Tetragonal RbKLa2Mg4O8 from first principles

This crystal was derived from KLaCd2O4 (P4/mmm; itself made from SrFeO2 by substitution) by replacing Cd by Mg, then replacing 50% of the K by Rb in an ordered pattern.

How was it computed?
Structure relaxed by PBEsol in the program VASP. Relaxed separately: the machine-learned potential MACE-MPA-0.

Computing times, on virtual CPUs of a shared server
Method | k-points | One run
PBEsol (VASP) | 5×5×5 | 4.2 min on 2 CPUs
MACE-MPA-0 | n/a | under 1 s on 1 CPU
One run is the wall time to compute the 16-atom cell from scratch, at fixed geometry with those k-points, plus any analysis of its bands, orbitals and charges, which differs between methods.

A machine-learned potential finds that this structure, once disturbed, distorts and gains at least 12 meV per atom.

Where are the atoms?
Tetragonal, I4/mmm (No. 139), with a = 5.716 Å, c = 14.583 Å
O 16m (0.249, 0.249, 0.1465)
Rb 2b (0, 0, 1/2)
K 2a (0, 0, 0)
Mg 8g (0, 1/2, 0.1355)
La 4e (0, 0, 0.2492)

K has 8 O at 2.94 Å; Rb has 8 O at 2.95 Å; La has 8 O at 2.51 to 2.53 Å.

What does the calculation predict?
Property | PBEsol | MACE-MPA-0
Band gap (eV) | 0.96 | n/a
Formation energy (eV/atom) | −2.471 | −2.519
Volume per atom (Å³) | 14.89 | 15.89
Bulk modulus (GPa) | n/a | 61
Harmonic-mean electron mass (m_e) | 0.331 | n/a

In PBEsol the gap is nearly direct in this ordered cell; the valence edge is mainly O p.

What is known of its stability?
At 0 K, MACE-MPA-0 finds it unstable, with imaginary vibration at the zone centre (down to 123i cm⁻¹).